Relaxed structures: Y2PtIn

Films of Y2PtIn with (110) faces were cut to different thicknesses. Each has the bulk's composition, and bare surfaces. Indices refer to the conventional cell of the ordered crystal (P4/mmm). The in-plane lattice was held at the bulk's, and all atoms relaxed.

Y2PtIn (P4/mmm), relaxed in r2SCAN:
{"group": "P4/mmm", "cell": {"a": 3.519, "c": 7.729}, "sites": [["In", "1d", 0.5, 0.5, 0.5], ["Pt", "1c", 0.5, 0.5, 0], ["Y", "2g", 0, 0, 0.2193]]}

Y2PtIn (P4/mmm), relaxed in PBEsol:
{"group": "P4/mmm", "cell": {"a": 3.479, "c": 7.641}, "sites": [["In", "1d", 0.5, 0.5, 0.5], ["Pt", "1c", 0.5, 0.5, 0], ["Y", "2g", 0, 0, 0.2203]]}

Y2PtIn (P4/mmm), relaxed in r2SCAN+SOC:
{"group": "P4/mmm", "cell": {"a": 3.518, "c": 7.725}, "sites": [["In", "1d", 0.5, 0.5, 0.5], ["Pt", "1c", 0.5, 0.5, 0], ["Y", "2g", 0, 0, 0.2189]]}

The (110) surface of Y2PtIn (P4/mmm), 5.0 Å film, relaxed in r2SCAN:
8
Lattice="7.7283 0 0 0 4.9763 0 0 0 15.493" pbc="T T F"
Y 1.69 2.488 6.459
Y 6.038 2.488 6.459
In 3.864 0 6.638
Pt 0 0 6.841
Pt 0 2.488 8.652
In 3.864 2.488 8.855
Y 1.69 0 9.034
Y 6.038 0 9.034

The (110) surface of Y2PtIn (P4/mmm), 5.0 Å film, relaxed in PBEsol:
8
Lattice="7.6411 0 0 0 4.92 0 0 0 15.493" pbc="T T F"
Y 1.674 2.46 6.461
Y 5.967 2.46 6.461
In 3.821 0 6.651
Pt 0 0 6.851
Pt 0 2.46 8.642
In 3.821 2.46 8.842
Y 1.674 0 9.032
Y 5.967 0 9.032

The (110) surface of Y2PtIn (P4/mmm), 5.0 Å film, relaxed in r2SCAN+SOC:
8
Lattice="7.7248 0 0 0 4.9751 0 0 0 15.493" pbc="T T F"
Y 1.686 2.488 6.456
Y 6.039 2.488 6.456
In 3.862 0 6.637
Pt 0 0 6.843
Pt 0 2.488 8.65
In 3.862 2.488 8.856
Y 1.686 0 9.037
Y 6.039 0 9.037

The (110) surface of Y2PtIn (P4/mmm), 7.5 Å film, relaxed in r2SCAN:
12
Lattice="7.7283 0 0 0 4.9763 0 0 0 17.9861" pbc="T T F"
In 3.864 0 6.473
Y 1.713 2.488 6.475
Y 6.015 2.488 6.475
Pt 0 0 6.791
Y 1.714 0 8.993
Y 6.014 0 8.993
Pt 0 2.488 8.993
In 3.864 2.488 8.993
Pt 0 0 11.195
In 3.864 0 11.513
Y 1.713 2.488 11.511
Y 6.015 2.488 11.511

The (110) surface of Y2PtIn (P4/mmm), 7.5 Å film, relaxed in PBEsol:
12
Lattice="7.6411 0 0 0 4.92 0 0 0 17.9861" pbc="T T F"
In 3.821 0 6.51
Y 1.689 2.46 6.495
Y 5.952 2.46 6.495
Pt 0 0 6.812
Y 1.707 0 8.993
Y 5.934 0 8.993
Pt 0 2.46 8.993
In 3.821 2.46 8.993
Pt 0 0 11.174
In 3.821 0 11.476
Y 1.689 2.46 11.491
Y 5.952 2.46 11.491

The (110) surface of Y2PtIn (P4/mmm), 7.5 Å film, relaxed in r2SCAN+SOC:
12
Lattice="7.7248 0 0 0 4.9751 0 0 0 17.9861" pbc="T T F"
In 3.862 0 6.484
Y 1.701 2.488 6.473
Y 6.023 2.488 6.473
Pt 0 0 6.785
Y 1.708 0 8.993
Y 6.017 0 8.993
Pt 0 2.488 8.993
In 3.862 2.488 8.993
Pt 0 0 11.201
In 3.862 0 11.502
Y 1.701 2.488 11.513
Y 6.023 2.488 11.513

The (110) surface of Y2PtIn (P4/mmm), 10.0 Å film, relaxed in r2SCAN:
16
Lattice="7.7283 0 0 0 4.9763 0 0 0 20.4791" pbc="T T F"
Y 1.687 2.488 6.453
Y 6.042 2.488 6.453
In 3.864 0 6.556
Pt 0 0 6.788
Pt 0 2.488 8.825
In 3.864 2.488 8.893
Y 1.686 0 9.021
Y 6.042 0 9.021
Y 1.686 2.488 11.459
Y 6.042 2.488 11.459
In 3.864 0 11.586
Pt 0 0 11.654
Pt 0 2.488 13.691
In 3.864 2.488 13.923
Y 1.687 0 14.026
Y 6.042 0 14.026

The (110) surface of Y2PtIn (P4/mmm), 10.0 Å film, relaxed in PBEsol:
16
Lattice="7.6411 0 0 0 4.92 0 0 0 20.4791" pbc="T T F"
Y 1.671 2.46 6.481
Y 5.97 2.46 6.481
In 3.821 0 6.603
Pt 0 0 6.816
Pt 0 2.46 8.823
In 3.821 2.46 8.91
Y 1.673 0 9.037
Y 5.968 0 9.037
Y 1.673 2.46 11.442
Y 5.968 2.46 11.442
In 3.821 0 11.569
Pt 0 0 11.657
Pt 0 2.46 13.663
In 3.821 2.46 13.876
Y 1.671 0 13.998
Y 5.97 0 13.998

The (110) surface of Y2PtIn (P4/mmm), 10.0 Å film, relaxed in r2SCAN+SOC:
16
Lattice="7.7248 0 0 0 4.9751 0 0 0 20.4791" pbc="T T F"
Y 1.686 2.488 6.449
Y 6.039 2.488 6.449
In 3.862 0 6.556
Pt 0 0 6.792
Pt 0 2.488 8.805
In 3.862 2.488 8.888
Y 1.684 0 9.025
Y 6.041 0 9.025
Y 1.684 2.488 11.454
Y 6.041 2.488 11.454
In 3.862 0 11.591
Pt 0 0 11.674
Pt 0 2.488 13.687
In 3.862 2.488 13.923
Y 1.686 0 14.03
Y 6.039 0 14.03

The (110) surface of Y2PtIn (P4/mmm), 12.5 Å film, relaxed in r2SCAN:
20
Lattice="7.7283 0 0 0 4.9763 0 0 0 22.9722" pbc="T T F"
In 3.864 0 6.499
Y 1.716 2.488 6.468
Y 6.012 2.488 6.468
Pt 0 0 6.792
Pt 0 2.488 8.847
Y 1.7 0 9.015
Y 6.028 0 9.015
In 3.864 2.488 8.959
Pt 0 0 11.486
In 3.864 0 11.486
Y 1.687 2.488 11.486
Y 6.042 2.488 11.486
Y 1.7 0 13.957
Y 6.028 0 13.957
In 3.864 2.488 14.014
Pt 0 2.488 14.126
Pt 0 0 16.18
In 3.864 0 16.473
Y 1.716 2.488 16.504
Y 6.012 2.488 16.504

The (110) surface of Y2PtIn (P4/mmm), 12.5 Å film, relaxed in PBEsol:
20
Lattice="7.6411 0 0 0 4.92 0 0 0 22.9722" pbc="T T F"
Y 1.691 2.46 6.509
Y 5.951 2.46 6.509
In 3.821 0 6.571
Pt 0 0 6.832
Pt 0 2.46 8.862
Y 1.686 0 9.045
Y 5.955 0 9.045
In 3.821 2.46 8.983
Pt 0 0 11.486
In 3.821 0 11.486
Y 1.674 2.46 11.486
Y 5.967 2.46 11.486
Y 1.686 0 13.927
Y 5.955 0 13.927
In 3.821 2.46 13.989
Pt 0 2.46 14.11
Pt 0 0 16.141
In 3.821 0 16.401
Y 1.691 2.46 16.463
Y 5.951 2.46 16.463

The (110) surface of Y2PtIn (P4/mmm), 12.5 Å film, relaxed in r2SCAN+SOC:
20
Lattice="7.7248 0 0 0 4.9751 0 0 0 22.9722" pbc="T T F"
In 3.862 0 6.496
Y 1.712 2.488 6.466
Y 6.013 2.488 6.466
Pt 0 0 6.793
Pt 0 2.488 8.834
Y 1.697 0 9.017
Y 6.028 0 9.017
In 3.862 2.488 8.957
Pt 0 0 11.486
In 3.862 0 11.486
Y 1.683 2.488 11.486
Y 6.042 2.488 11.486
Y 1.697 0 13.955
Y 6.028 0 13.955
In 3.862 2.488 14.015
Pt 0 2.488 14.138
Pt 0 0 16.179
In 3.862 0 16.476
Y 1.712 2.488 16.507
Y 6.013 2.488 16.507
